Relaxed structures: Sc2ZnIn

In Sc2ZnIn, every Zn atom was replaced by Al, Ag, Cd or Hg. Each began in the structure of Sc2ZnIn, and the atoms and the lattice relaxed within its symmetry.

Sc2ZnIn (Fm-3m), relaxed in AM05 (VASP):
{"group": "Fm-3m", "cell": {"a": 6.839}, "sites": [["In", "4b", 0, 0, 0.5], ["Sc", "8c", 0.25, 0.25, 0.25], ["Zn", "4a", 0, 0, 0]]}

Sc2ZnIn (Fm-3m), relaxed in BEEF-vdW (VASP):
{"group": "Fm-3m", "cell": {"a": 6.951}, "sites": [["In", "4b", 0, 0, 0.5], ["Sc", "8c", 0.25, 0.25, 0.25], ["Zn", "4a", 0, 0, 0]]}

Sc2ZnIn (Fm-3m), relaxed in r2SCAN+SOC (our DFT code):
{"group": "Fm-3m", "cell": {"a": 6.893}, "sites": [["In", "4b", 0, 0, 0.5], ["Sc", "8c", 0.25, 0.25, 0.25], ["Zn", "4a", 0, 0, 0]]}

Sc2ZnIn (Fm-3m), relaxed in HISS (our DFT code):
{"group": "Fm-3m", "cell": {"a": 6.903}, "sites": [["In", "4b", 0, 0, 0.5], ["Sc", "8c", 0.25, 0.25, 0.25], ["Zn", "4a", 0, 0, 0]]}

Sc2AlIn (Fm-3m), relaxed in PBEsol (GPAW):
{"group": "Fm-3m", "cell": {"a": 6.864}, "sites": [["Al", "4a", 0, 0, 0], ["In", "4b", 0, 0, 0.5], ["Sc", "8c", 0.25, 0.25, 0.25]]}

Sc2AlIn (Fm-3m), relaxed in AM05 (VASP):
{"group": "Fm-3m", "cell": {"a": 6.877}, "sites": [["Al", "4a", 0, 0, 0], ["In", "4b", 0, 0, 0.5], ["Sc", "8c", 0.25, 0.25, 0.25]]}

Sc2AlIn (Fm-3m), relaxed in BEEF-vdW (VASP):
{"group": "Fm-3m", "cell": {"a": 6.959}, "sites": [["Al", "4a", 0, 0, 0], ["In", "4b", 0, 0, 0.5], ["Sc", "8c", 0.25, 0.25, 0.25]]}

Sc2AlIn (Fm-3m), relaxed in r2SCAN+SOC (our DFT code):
{"group": "Fm-3m", "cell": {"a": 6.931}, "sites": [["Al", "4a", 0, 0, 0], ["In", "4b", 0, 0, 0.5], ["Sc", "8c", 0.25, 0.25, 0.25]]}

Sc2AlIn (Fm-3m), relaxed in HSE06 (our DFT code):
{"group": "Fm-3m", "cell": {"a": 6.934}, "sites": [["Al", "4a", 0, 0, 0], ["In", "4b", 0, 0, 0.5], ["Sc", "8c", 0.25, 0.25, 0.25]]}

Sc2AlIn (Fm-3m), relaxed in HISS (our DFT code):
{"group": "Fm-3m", "cell": {"a": 6.923}, "sites": [["Al", "4a", 0, 0, 0], ["In", "4b", 0, 0, 0.5], ["Sc", "8c", 0.25, 0.25, 0.25]]}

Sc2AgIn (Fm-3m), relaxed in r2SCAN (our DFT code):
{"group": "Fm-3m", "cell": {"a": 6.983}, "sites": [["Ag", "4a", 0, 0, 0], ["In", "4b", 0, 0, 0.5], ["Sc", "8c", 0.25, 0.25, 0.25]]}

Sc2AgIn (Fm-3m), relaxed in PBEsol (GPAW):
{"group": "Fm-3m", "cell": {"a": 6.904}, "sites": [["Ag", "4a", 0, 0, 0], ["In", "4b", 0, 0, 0.5], ["Sc", "8c", 0.25, 0.25, 0.25]]}

Sc2AgIn (Fm-3m), relaxed in AM05 (VASP):
{"group": "Fm-3m", "cell": {"a": 6.924}, "sites": [["Ag", "4a", 0, 0, 0], ["In", "4b", 0, 0, 0.5], ["Sc", "8c", 0.25, 0.25, 0.25]]}

Sc2AgIn (Fm-3m), relaxed in BEEF-vdW (VASP):
{"group": "Fm-3m", "cell": {"a": 7.053}, "sites": [["Ag", "4a", 0, 0, 0], ["In", "4b", 0, 0, 0.5], ["Sc", "8c", 0.25, 0.25, 0.25]]}

Sc2AgIn (Fm-3m), relaxed in r2SCAN+SOC (our DFT code):
{"group": "Fm-3m", "cell": {"a": 6.981}, "sites": [["Ag", "4a", 0, 0, 0], ["In", "4b", 0, 0, 0.5], ["Sc", "8c", 0.25, 0.25, 0.25]]}

Sc2AgIn (Fm-3m), relaxed in HSE06 (our DFT code):
{"group": "Fm-3m", "cell": {"a": 7.0}, "sites": [["Ag", "4a", 0, 0, 0], ["In", "4b", 0, 0, 0.5], ["Sc", "8c", 0.25, 0.25, 0.25]]}

Sc2AgIn (Fm-3m), relaxed in HISS (our DFT code):
{"group": "Fm-3m", "cell": {"a": 6.995}, "sites": [["Ag", "4a", 0, 0, 0], ["In", "4b", 0, 0, 0.5], ["Sc", "8c", 0.25, 0.25, 0.25]]}

Sc2CdIn (Fm-3m), relaxed in r2SCAN (our DFT code):
{"group": "Fm-3m", "cell": {"a": 7.065}, "sites": [["Cd", "4a", 0, 0, 0], ["In", "4b", 0, 0, 0.5], ["Sc", "8c", 0.25, 0.25, 0.25]]}

Sc2CdIn (Fm-3m), relaxed in PBEsol (GPAW):
{"group": "Fm-3m", "cell": {"a": 6.979}, "sites": [["Cd", "4a", 0, 0, 0], ["In", "4b", 0, 0, 0.5], ["Sc", "8c", 0.25, 0.25, 0.25]]}

Sc2CdIn (Fm-3m), relaxed in AM05 (VASP):
{"group": "Fm-3m", "cell": {"a": 7.003}, "sites": [["Cd", "4a", 0, 0, 0], ["In", "4b", 0, 0, 0.5], ["Sc", "8c", 0.25, 0.25, 0.25]]}

Sc2CdIn (Fm-3m), relaxed in BEEF-vdW (VASP):
{"group": "Fm-3m", "cell": {"a": 7.128}, "sites": [["Cd", "4a", 0, 0, 0], ["In", "4b", 0, 0, 0.5], ["Sc", "8c", 0.25, 0.25, 0.25]]}

Sc2CdIn (Fm-3m), relaxed in r2SCAN+SOC (our DFT code):
{"group": "Fm-3m", "cell": {"a": 7.063}, "sites": [["Cd", "4a", 0, 0, 0], ["In", "4b", 0, 0, 0.5], ["Sc", "8c", 0.25, 0.25, 0.25]]}

Sc2CdIn (Fm-3m), relaxed in HSE06 (our DFT code):
{"group": "Fm-3m", "cell": {"a": 7.077}, "sites": [["Cd", "4a", 0, 0, 0], ["In", "4b", 0, 0, 0.5], ["Sc", "8c", 0.25, 0.25, 0.25]]}

Sc2CdIn (Fm-3m), relaxed in HISS (our DFT code):
{"group": "Fm-3m", "cell": {"a": 7.067}, "sites": [["Cd", "4a", 0, 0, 0], ["In", "4b", 0, 0, 0.5], ["Sc", "8c", 0.25, 0.25, 0.25]]}

Sc2HgIn (Fm-3m), relaxed in r2SCAN (our DFT code):
{"group": "Fm-3m", "cell": {"a": 7.058}, "sites": [["Hg", "4a", 0, 0, 0], ["In", "4b", 0, 0, 0.5], ["Sc", "8c", 0.25, 0.25, 0.25]]}

Sc2HgIn (Fm-3m), relaxed in PBEsol (GPAW):
{"group": "Fm-3m", "cell": {"a": 6.986}, "sites": [["Hg", "4a", 0, 0, 0], ["In", "4b", 0, 0, 0.5], ["Sc", "8c", 0.25, 0.25, 0.25]]}

Sc2HgIn (Fm-3m), relaxed in AM05 (VASP):
{"group": "Fm-3m", "cell": {"a": 7.0}, "sites": [["Hg", "4a", 0, 0, 0], ["In", "4b", 0, 0, 0.5], ["Sc", "8c", 0.25, 0.25, 0.25]]}

Sc2HgIn (Fm-3m), relaxed in BEEF-vdW (VASP):
{"group": "Fm-3m", "cell": {"a": 7.138}, "sites": [["Hg", "4a", 0, 0, 0], ["In", "4b", 0, 0, 0.5], ["Sc", "8c", 0.25, 0.25, 0.25]]}

Sc2HgIn (Fm-3m), relaxed in r2SCAN+SOC (our DFT code):
{"group": "Fm-3m", "cell": {"a": 7.044}, "sites": [["Hg", "4a", 0, 0, 0], ["In", "4b", 0, 0, 0.5], ["Sc", "8c", 0.25, 0.25, 0.25]]}

Sc2HgIn (Fm-3m), relaxed in HSE06 (our DFT code):
{"group": "Fm-3m", "cell": {"a": 7.062}, "sites": [["Hg", "4a", 0, 0, 0], ["In", "4b", 0, 0, 0.5], ["Sc", "8c", 0.25, 0.25, 0.25]]}

Sc2HgIn (Fm-3m), relaxed in HISS (our DFT code):
{"group": "Fm-3m", "cell": {"a": 7.052}, "sites": [["Hg", "4a", 0, 0, 0], ["In", "4b", 0, 0, 0.5], ["Sc", "8c", 0.25, 0.25, 0.25]]}

Sc2AlIn (Fm-3m), held on the lattice of Sc2ZnIn, relaxed in r2SCAN (our DFT code):
{"group": "Fm-3m", "cell": {"a": 6.895}, "sites": [["Al", "4a", 0, 0, 0], ["In", "4b", 0, 0, 0.5], ["Sc", "8c", 0.25, 0.25, 0.25]]}

Sc2AlIn (Fm-3m), held on the lattice of Sc2ZnIn, relaxed in PBEsol (GPAW):
{"group": "Fm-3m", "cell": {"a": 6.819}, "sites": [["Al", "4a", 0, 0, 0], ["In", "4b", 0, 0, 0.5], ["Sc", "8c", 0.25, 0.25, 0.25]]}

Sc2AlIn (Fm-3m), held on the lattice of Sc2ZnIn, relaxed in AM05 (VASP):
{"group": "Fm-3m", "cell": {"a": 6.838}, "sites": [["Al", "4a", 0, 0, 0], ["In", "4b", 0, 0, 0.5], ["Sc", "8c", 0.25, 0.25, 0.25]]}

Sc2AlIn (Fm-3m), held on the lattice of Sc2ZnIn, relaxed in BEEF-vdW (VASP):
{"group": "Fm-3m", "cell": {"a": 6.951}, "sites": [["Al", "4a", 0, 0, 0], ["In", "4b", 0, 0, 0.5], ["Sc", "8c", 0.25, 0.25, 0.25]]}

Sc2AlIn (Fm-3m), held on the lattice of Sc2ZnIn, relaxed in r2SCAN+SOC (our DFT code):
{"group": "Fm-3m", "cell": {"a": 6.893}, "sites": [["Al", "4a", 0, 0, 0], ["In", "4b", 0, 0, 0.5], ["Sc", "8c", 0.25, 0.25, 0.25]]}

Sc2AlIn (Fm-3m), held on the lattice of Sc2ZnIn, relaxed in HSE06 (our DFT code):
{"group": "Fm-3m", "cell": {"a": 6.916}, "sites": [["Al", "4a", 0, 0, 0], ["In", "4b", 0, 0, 0.5], ["Sc", "8c", 0.25, 0.25, 0.25]]}

Sc2AlIn (Fm-3m), held on the lattice of Sc2ZnIn, relaxed in HISS (our DFT code):
{"group": "Fm-3m", "cell": {"a": 6.903}, "sites": [["Al", "4a", 0, 0, 0], ["In", "4b", 0, 0, 0.5], ["Sc", "8c", 0.25, 0.25, 0.25]]}
